Relaxed structures from a DFT study of 2H-MoSe2 (P63/mmc) with As on 6.25% of the Se sites (2.0×10²¹ cm⁻³); bulk layered crystal, periodic array of neutral dopants, at the undoped r2SCAN+rVV10 lattice

They can include metastable forms, forms that only their symmetry keeps from distorting, and reference structures, such as a clean host or a free molecule. Many lattices were held, and may come from another functional.

A doped cell (Mo8AsSe15), relaxed in r2SCAN+rVV10 on the undoped crystal's lattice:
{"group": "P3m1", "cell": {"a": 6.611, "c": 13.093}, "sites": [["As", "1b", "1/3", "2/3", 0.3809], ["Mo", "1a", 0, 0, 0.2555], ["Mo", "1b", "1/3", "2/3", 0.7472], ["Mo", "3d", 0.0008, 0.5004, 0.2548], ["Mo", "3d", 0.3336, 0.1668, 0.7466], ["Se", "1a", 0, 0, 0.6203], ["Se", "1a", 0, 0, 0.8736], ["Se", "1b", "1/3", "2/3", 0.1279], ["Se", "3d", 0.0013, 0.5007, 0.6202], ["Se", "3d", 0.3312, 0.1656, 0.1278], ["Se", "3d", 0.334, 0.167, 0.381], ["Se", "3d", 0.5002, 0.0004, 0.8739]]}
